Relaxed structures: LuNbO4

Hydrostatic pressure was applied to LuNbO4. The atoms and the lattice relaxed at each pressure.

LuNbO4 (P-4m2), at 5 GPa, relaxed in PBEsol (VASP) (doubtful):
{"group": "P-4m2", "cell": {"a": 3.503, "c": 5.171}, "sites": [["Lu", "1a", 0, 0, 0], ["Nb", "1c", 0.5, 0.5, 0.5], ["O", "2g", 0, 0.5, 0.3132], ["O", "2g", 0, 0.5, 0.7727]]}

LuNbO4 (P-4m2), at 10 GPa, relaxed in PBEsol (VASP) (doubtful):
{"group": "P-4m2", "cell": {"a": 3.483, "c": 5.117}, "sites": [["Lu", "1a", 0, 0, 0], ["Nb", "1c", 0.5, 0.5, 0.5], ["O", "2g", 0, 0.5, 0.308], ["O", "2g", 0, 0.5, 0.7693]]}

LuNbO4 (P-4m2), at 20 GPa, relaxed in PBEsol (VASP) (doubtful):
{"group": "P-4m2", "cell": {"a": 3.446, "c": 5.029}, "sites": [["Lu", "1a", 0, 0, 0], ["Nb", "1c", 0.5, 0.5, 0.5], ["O", "2g", 0, 0.5, 0.2988], ["O", "2g", 0, 0.5, 0.7629]]}
